Crystal record: PdPt3Te4 (Cm)

The starting structure is that of PtTe (R-3m), with 1/4 of the Pt replaced by Pd in one ordered arrangement.

How was it computed?
PBE+D3(BJ): plane-wave DFT (VASP), gave the structure

Computing times, on virtual CPUs of a shared server
Method | k-points | One run
PBE+D3(BJ) (VASP) | 10×10×6 | 2.8 min on 6 CPUs
r2SCAN (VASP) | 10×10×6 | 5 min on 8 CPUs
One run is the wall time to compute the 8-atom cell from scratch, at fixed geometry with those k-points, plus any analysis of its bands, orbitals and charges, which differs between methods.

The density of states is a broadened average over interpolated bands, and can be 20% or more from the value at the Fermi level itself. The k-mesh alone can make changes of about 3% in the density of states, so its trend here is hardly resolved.

What does the calculation predict?
Method | Formation energy (eV/atom) | Volume per atom (Å³) | Density of states at E_F (states/eV per atom)
PBE+D3(BJ) | −0.300 | 22.23 | 0.51

It has no band gap in PBE+D3(BJ), and the states at the Fermi level are mainly Te p and Pt d.

Where are the atoms?
The crystal is monoclinic (Cm). Its primitive cell in POSCAR format:
PdPt3Te4
1.0
1.1452 -6.5051 -1.9895
1.1452 -6.5051 1.9895
-6.8698 0.0001 0
Pd Te Pt
1 4 3
Direct
0.9454 0.9454 0.315
0.6508 0.6508 0.5505
0.8487 0.8487 0.9493
0.1509 0.1509 0.0517
0.3491 0.3491 0.4483
0.0559 0.0559 0.6867
0.4431 0.4431 0.8141
0.556 0.556 0.1844